CaMg2Cu2 (Cmc21)

The starting structure is a calculated one from the Alexandria database (agm003205137).

Method
Our DFT code relaxed the cell in r2SCAN, with our DFT code's soft PAW datasets, plane waves to 500 eV, Gaussian smearing of 0.1 eV. That geometry also served for the hybrid HSE06 (our DFT code). A copy was also relaxed with PBEsol (our DFT code).

Computing times, on virtual CPUs of a shared Intel Xeon server
Method | k-points | One run
r2SCAN (our DFT code) | 7×6×7 | 5.2 min on 4 CPUs
r2SCAN (VASP) | 7×6×7 | not given
PBEsol (our DFT code) | 7×6×7 | 4.2 min on 2 CPUs
r2SCAN (our DFT code, second run) | 7×6×7 | 5.6 min on 4 CPUs
HLE17 (VASP) | 7×6×7 | not given
HSE06 (our DFT code) | 7×6×7 | 9.6 min on 12 CPUs
One run is the wall time to compute the 10-atom cell from scratch, at fixed geometry with those k-points, plus any analysis of its bands, orbitals and charges, which differs between methods.

HSE06 tends to make a metal's bands too wide and its moments too large, so a GGA is often nearer to measurement. The density of states is a broadened average over interpolated bands, and can be 20% or more from the value at the Fermi level itself.

Structure
The crystal is orthorhombic (Cmc21). Its primitive cell in JSON:
{"lattice_angstrom": [[4.2036, 0.0, 0.0], [0.0, 0.0, 5.4245], [2.1018, -9.0338, 0.0]], "species": ["Mg", "Mg", "Mg", "Mg", "Ca", "Ca", "Cu", "Cu", "Cu", "Cu"], "fractional": [[0.281, 0.7297, 0.4381], [0.719, 0.2297, 0.5619], [0.4373, 0.4918, 0.1253], [0.5627, 0.9918, 0.8747], [0.0903, 0.4983, 0.8194], [0.9097, 0.9983, 0.1806], [0.1605, 0.988, 0.679], [0.8395, 0.488, 0.321], [0.3083, 0.2414, 0.3834], [0.6917, 0.7414, 0.6166]]}

Properties
Method | Formation energy (eV/atom) | Volume per atom (Å³) | Density of states at E_F (states/eV per atom) | Highest phonon at Γ (cm⁻¹)
r2SCAN | −0.069 | 20.60 | 0.44 | n/a
HSE06 | n/a | n/a | 0.37 | n/a
PBEsol | −0.072 | 20.18 | 0.48 | 288

It has no band gap in r2SCAN. It has none in HSE06 either. With 10×8×10 k-points in place of 7×6×7, r2SCAN gives a density of states at E_F of 0.49 states/eV per atom.

Stability
At 0 K, PBEsol finds a vibration that is very soft or unstable.